Relaxed structures: HfSnS2Te2

Biaxial strain was applied to HfSnS2Te2 in the (0001) plane. Positive strain is tensile. Indices refer to the conventional cell of the ordered crystal (P-3m1). The atoms and the rest of the lattice relaxed, so that the only stress is the imposed one.

HfSnS2Te2 (P-3m1), relaxed in rev-vdW-DF2 (VASP):
{"group": "P-3m1", "cell": {"a": 3.806, "c": 12.464}, "sites": [["Hf", "1b", 0, 0, 0.5], ["S", "2d", "1/3", "2/3", 0.1166], ["Sn", "1a", 0, 0, 0], ["Te", "2d", "1/3", "2/3", 0.6473]]}

HfSnS2Te2 (P-3m1), -2% biaxial strain in the (0001) plane, relaxed in r2SCAN+D3(BJ) (VASP):
{"group": "P-3m1", "cell": {"a": 3.722, "c": 12.819}, "sites": [["Hf", "1b", 0, 0, 0.5], ["S", "2d", "1/3", "2/3", 0.1128], ["Sn", "1a", 0, 0, 0], ["Te", "2d", "1/3", "2/3", 0.6443]]}

HfSnS2Te2 (P-3m1), -2% biaxial strain in the (0001) plane, relaxed in rev-vdW-DF2 (VASP):
{"group": "P-3m1", "cell": {"a": 3.73, "c": 12.661}, "sites": [["Hf", "1b", 0, 0, 0.5], ["S", "2d", "1/3", "2/3", 0.1169], ["Sn", "1a", 0, 0, 0], ["Te", "2d", "1/3", "2/3", 0.6479]]}

HfSnS2Te2 (P-3m1), -1% biaxial strain in the (0001) plane, relaxed in r2SCAN+D3(BJ) (VASP):
{"group": "P-3m1", "cell": {"a": 3.76, "c": 12.733}, "sites": [["Hf", "1b", 0, 0, 0.5], ["S", "2d", "1/3", "2/3", 0.1126], ["Sn", "1a", 0, 0, 0], ["Te", "2d", "1/3", "2/3", 0.6441]]}

HfSnS2Te2 (P-3m1), -1% biaxial strain in the (0001) plane, relaxed in rev-vdW-DF2 (VASP):
{"group": "P-3m1", "cell": {"a": 3.768, "c": 12.563}, "sites": [["Hf", "1b", 0, 0, 0.5], ["S", "2d", "1/3", "2/3", 0.1167], ["Sn", "1a", 0, 0, 0], ["Te", "2d", "1/3", "2/3", 0.6476]]}

HfSnS2Te2 (P-3m1), +1% biaxial strain in the (0001) plane, relaxed in r2SCAN+D3(BJ) (VASP):
{"group": "P-3m1", "cell": {"a": 3.836, "c": 12.554}, "sites": [["Hf", "1b", 0, 0, 0.5], ["S", "2d", "1/3", "2/3", 0.1121], ["Sn", "1a", 0, 0, 0], ["Te", "2d", "1/3", "2/3", 0.6436]]}

HfSnS2Te2 (P-3m1), +1% biaxial strain in the (0001) plane, relaxed in rev-vdW-DF2 (VASP):
{"group": "P-3m1", "cell": {"a": 3.844, "c": 12.364}, "sites": [["Hf", "1b", 0, 0, 0.5], ["S", "2d", "1/3", "2/3", 0.1165], ["Sn", "1a", 0, 0, 0], ["Te", "2d", "1/3", "2/3", 0.6472]]}

HfSnS2Te2 (P-3m1), +2% biaxial strain in the (0001) plane, relaxed in r2SCAN+D3(BJ) (VASP):
{"group": "P-3m1", "cell": {"a": 3.874, "c": 12.459}, "sites": [["Hf", "1b", 0, 0, 0.5], ["S", "2d", "1/3", "2/3", 0.1118], ["Sn", "1a", 0, 0, 0], ["Te", "2d", "1/3", "2/3", 0.6433]]}

HfSnS2Te2 (P-3m1), +2% biaxial strain in the (0001) plane, relaxed in rev-vdW-DF2 (VASP):
{"group": "P-3m1", "cell": {"a": 3.882, "c": 12.263}, "sites": [["Hf", "1b", 0, 0, 0.5], ["S", "2d", "1/3", "2/3", 0.1164], ["Sn", "1a", 0, 0, 0], ["Te", "2d", "1/3", "2/3", 0.6471]]}

HfSnS2Te2 (P-3m1), +2% biaxial strain in the (0001) plane, other dimensions held, relaxed in r2SCAN+D3(BJ) (VASP):
{"group": "P-3m1", "cell": {"a": 3.874, "c": 12.644}, "sites": [["Hf", "1b", 0, 0, 0.5], ["S", "2d", "1/3", "2/3", 0.1104], ["Sn", "1a", 0, 0, 0], ["Te", "2d", "1/3", "2/3", 0.6414]]}

HfSnS2Te2 (P-3m1), +2% biaxial strain in the (0001) plane, other dimensions held, relaxed in rev-vdW-DF2 (VASP):
{"group": "P-3m1", "cell": {"a": 3.882, "c": 12.463}, "sites": [["Hf", "1b", 0, 0, 0.5], ["S", "2d", "1/3", "2/3", 0.1148], ["Sn", "1a", 0, 0, 0], ["Te", "2d", "1/3", "2/3", 0.6451]]}
